Relaxed structures: SnO2

Biaxial strain was applied to SnO2 in the (100) plane. Positive strain is tensile. The atoms and the rest of the lattice relaxed, so that the only stress is the imposed one.

SnO2 (Pbcn), relaxed in SOGGA (VASP):
{"group": "Pbcn", "cell": {"a": 4.743, "b": 5.743, "c": 5.243}, "sites": [["O", "8d", 0.2312, 0.1049, 0.0775], ["Sn", "4c", 0, 0.167, 0.75]]}

SnO2 (Pbcn), relaxed in SCAN (VASP):
{"group": "Pbcn", "cell": {"a": 4.724, "b": 5.749, "c": 5.245}, "sites": [["O", "8d", 0.2299, 0.1073, 0.0789], ["Sn", "4c", 0, 0.1654, 0.75]]}

SnO2 (Pbcn), -1.5% biaxial strain in the (100) plane, relaxed in r2SCAN (VASP):
{"group": "Pbcn", "cell": {"a": 4.822, "b": 5.667, "c": 5.169}, "sites": [["O", "8d", 0.2294, 0.1045, 0.0779], ["Sn", "4c", 0, 0.1707, 0.75]]}

SnO2 (Pbcn), -1.5% biaxial strain in the (100) plane, relaxed in PBEsol (VASP):
{"group": "Pbcn", "cell": {"a": 4.832, "b": 5.671, "c": 5.175}, "sites": [["O", "8d", 0.2306, 0.102, 0.0764], ["Sn", "4c", 0, 0.1725, 0.75]]}

SnO2 (Pbcn), -1.5% biaxial strain in the (100) plane, relaxed in SOGGA (VASP):
{"group": "Pbcn", "cell": {"a": 4.827, "b": 5.657, "c": 5.164}, "sites": [["O", "8d", 0.2309, 0.1013, 0.0761], ["Sn", "4c", 0, 0.1731, 0.75]]}

SnO2 (Pbcn), -1.5% biaxial strain in the (100) plane, relaxed in SCAN (VASP):
{"group": "Pbcn", "cell": {"a": 4.807, "b": 5.666, "c": 5.166}, "sites": [["O", "8d", 0.2296, 0.1041, 0.0779], ["Sn", "4c", 0, 0.1709, 0.75]]}

SnO2 (Pbcn), -3% biaxial strain in the (100) plane, relaxed in r2SCAN (VASP):
{"group": "Pbcn", "cell": {"a": 4.903, "b": 5.58, "c": 5.091}, "sites": [["O", "8d", 0.229, 0.1012, 0.0767], ["Sn", "4c", 0, 0.1768, 0.75]]}

SnO2 (Pbcn), -3% biaxial strain in the (100) plane, relaxed in PBEsol (VASP):
{"group": "Pbcn", "cell": {"a": 4.912, "b": 5.584, "c": 5.097}, "sites": [["O", "8d", 0.2303, 0.0982, 0.0748], ["Sn", "4c", 0, 0.179, 0.75]]}

SnO2 (Pbcn), -3% biaxial strain in the (100) plane, relaxed in SOGGA (VASP):
{"group": "Pbcn", "cell": {"a": 4.907, "b": 5.571, "c": 5.085}, "sites": [["O", "8d", 0.2307, 0.0974, 0.0743], ["Sn", "4c", 0, 0.1797, 0.75]]}

SnO2 (Pbcn), -3% biaxial strain in the (100) plane, relaxed in SCAN (VASP):
{"group": "Pbcn", "cell": {"a": 4.891, "b": 5.58, "c": 5.087}, "sites": [["O", "8d", 0.229, 0.1011, 0.0769], ["Sn", "4c", 0, 0.1765, 0.75]]}

SnO2 (Pbcn), -4.5% biaxial strain in the (100) plane, relaxed in r2SCAN (VASP):
{"group": "Pbcn", "cell": {"a": 4.98, "b": 5.494, "c": 5.012}, "sites": [["O", "8d", 0.2286, 0.0977, 0.0752], ["Sn", "4c", 0, 0.1831, 0.75]]}

SnO2 (Pbcn), -4.5% biaxial strain in the (100) plane, relaxed in PBEsol (VASP):
{"group": "Pbcn", "cell": {"a": 4.988, "b": 5.498, "c": 5.018}, "sites": [["O", "8d", 0.2301, 0.0942, 0.0727], ["Sn", "4c", 0, 0.1858, 0.75]]}

SnO2 (Pbcn), -4.5% biaxial strain in the (100) plane, relaxed in SOGGA (VASP):
{"group": "Pbcn", "cell": {"a": 4.982, "b": 5.485, "c": 5.007}, "sites": [["O", "8d", 0.2306, 0.0932, 0.072], ["Sn", "4c", 0, 0.1866, 0.75]]}

SnO2 (Pbcn), -4.5% biaxial strain in the (100) plane, relaxed in SCAN (VASP):
{"group": "Pbcn", "cell": {"a": 4.973, "b": 5.493, "c": 5.009}, "sites": [["O", "8d", 0.2285, 0.0969, 0.0748], ["Sn", "4c", 0, 0.1843, 0.75]]}

SnO2 (Pbcn), -4.5% biaxial strain in the (100) plane, other dimensions held, relaxed in r2SCAN (VASP):
{"group": "Pbcn", "cell": {"a": 4.739, "b": 5.494, "c": 5.012}, "sites": [["O", "8d", 0.2351, 0.0941, 0.0727], ["Sn", "4c", 0, 0.1797, 0.75]]}

SnO2 (Pbcn), -4.5% biaxial strain in the (100) plane, other dimensions held, relaxed in PBEsol (VASP):
{"group": "Pbcn", "cell": {"a": 4.747, "b": 5.498, "c": 5.018}, "sites": [["O", "8d", 0.2366, 0.0907, 0.0703], ["Sn", "4c", 0, 0.1825, 0.75]]}

SnO2 (Pbcn), -4.5% biaxial strain in the (100) plane, other dimensions held, relaxed in SOGGA (VASP):
{"group": "Pbcn", "cell": {"a": 4.743, "b": 5.485, "c": 5.007}, "sites": [["O", "8d", 0.237, 0.0896, 0.0695], ["Sn", "4c", 0, 0.1835, 0.75]]}

SnO2 (Pbcn), -4.5% biaxial strain in the (100) plane, other dimensions held, relaxed in SCAN (VASP):
{"group": "Pbcn", "cell": {"a": 4.722, "b": 5.493, "c": 5.009}, "sites": [["O", "8d", 0.2352, 0.0939, 0.0726], ["Sn", "4c", 0, 0.1797, 0.75]]}
